Relaxed structures: NbMoRu6

In NbMoRu6, one Nb atom in 4 was replaced by Zr or W. All runs used one cell of 32 atoms, in which the atoms and the lattice relaxed.

NbMoRu6 (P4/mmm), relaxed in PBEsol:
{"group": "P4/mmm", "cell": {"a": 3.83, "c": 7.664}, "sites": [["Mo", "1a", 0, 0, 0], ["Nb", "1b", 0, 0, 0.5], ["Ru", "1c", 0.5, 0.5, 0], ["Ru", "1d", 0.5, 0.5, 0.5], ["Ru", "4i", 0, 0.5, 0.2441]]}

NbMoRu6 (P4/mmm), relaxed in HSE06:
{"group": "P4/mmm", "cell": {"a": 3.825, "c": 7.655}, "sites": [["Mo", "1a", 0, 0, 0], ["Nb", "1b", 0, 0, 0.5], ["Ru", "1c", 0.5, 0.5, 0], ["Ru", "1d", 0.5, 0.5, 0.5], ["Ru", "4i", 0, 0.5, 0.2428]]}

Zr substituting for Nb in NbMoRu6 (P4/mmm), 1 in 4, relaxed in r2SCAN:
{"group": "I4/mmm", "cell": {"a": 7.714, "c": 15.451}, "sites": [["Mo", "4d", 0, 0.5, 0.25], ["Mo", "4e", 0, 0, 0.2483], ["Nb", "2b", 0, 0, 0.5], ["Nb", "4c", 0, 0.5, 0], ["Ru", "8f", 0.25, 0.25, 0.25], ["Ru", "8h", 0.2459, 0.2459, 0.5], ["Ru", "16n", 0, 0.2497, 0.3715], ["Ru", "16n", 0, 0.2545, 0.1298], ["Zr", "2a", 0, 0, 0]]}

Zr substituting for Nb in NbMoRu6 (P4/mmm), 1 in 4, relaxed in PBEsol:
{"group": "I4/mmm", "cell": {"a": 7.674, "c": 15.372}, "sites": [["Mo", "4d", 0, 0.5, 0.25], ["Mo", "4e", 0, 0, 0.2485], ["Nb", "2b", 0, 0, 0.5], ["Nb", "4c", 0, 0.5, 0], ["Ru", "8f", 0.25, 0.25, 0.25], ["Ru", "8h", 0.2462, 0.2462, 0.5], ["Ru", "16n", 0, 0.2498, 0.3719], ["Ru", "16n", 0, 0.2542, 0.1295], ["Zr", "2a", 0, 0, 0]]}

Zr substituting for Nb in NbMoRu6 (P4/mmm), 1 in 4, relaxed in HSE06:
{"group": "I4/mmm", "cell": {"a": 7.666, "c": 15.355}, "sites": [["Mo", "4d", 0, 0.5, 0.25], ["Mo", "4e", 0, 0, 0.248], ["Nb", "2b", 0, 0, 0.5], ["Nb", "4c", 0, 0.5, 0], ["Ru", "8f", 0.25, 0.25, 0.25], ["Ru", "8h", 0.2457, 0.2457, 0.5], ["Ru", "16n", 0, 0.2493, 0.371], ["Ru", "16n", 0, 0.2544, 0.1302], ["Zr", "2a", 0, 0, 0]]}

W substituting for Nb in NbMoRu6 (P4/mmm), 1 in 4, relaxed in r2SCAN:
{"group": "I4/mmm", "cell": {"a": 7.69, "c": 15.38}, "sites": [["Mo", "4d", 0, 0.5, 0.25], ["Mo", "4e", 0, 0, 0.2517], ["Nb", "2b", 0, 0, 0.5], ["Nb", "4c", 0, 0.5, 0], ["Ru", "8f", 0.25, 0.25, 0.25], ["Ru", "8h", 0.2471, 0.2471, 0], ["Ru", "16n", 0, 0.2466, 0.1269], ["Ru", "16n", 0, 0.2503, 0.3721], ["W", "2a", 0, 0, 0]]}

W substituting for Nb in NbMoRu6 (P4/mmm), 1 in 4, relaxed in PBEsol:
{"group": "I4/mmm", "cell": {"a": 7.654, "c": 15.301}, "sites": [["Mo", "4d", 0, 0.5, 0.25], ["Mo", "4e", 0, 0, 0.2515], ["Nb", "2b", 0, 0, 0.5], ["Nb", "4c", 0, 0.5, 0], ["Ru", "8f", 0.25, 0.25, 0.25], ["Ru", "8h", 0.2475, 0.2475, 0], ["Ru", "16n", 0, 0.247, 0.1268], ["Ru", "16n", 0, 0.2503, 0.3723], ["W", "2a", 0, 0, 0]]}

W substituting for Nb in NbMoRu6 (P4/mmm), 1 in 4, relaxed in HSE06:
{"group": "I4/mmm", "cell": {"a": 7.641, "c": 15.283}, "sites": [["Mo", "4d", 0, 0.5, 0.25], ["Mo", "4e", 0, 0, 0.252], ["Nb", "2b", 0, 0, 0.5], ["Nb", "4c", 0, 0.5, 0], ["Ru", "8f", 0.25, 0.25, 0.25], ["Ru", "8h", 0.2472, 0.2472, 0], ["Ru", "16n", 0, 0.2466, 0.1273], ["Ru", "16n", 0, 0.2504, 0.3717], ["W", "2a", 0, 0, 0]]}
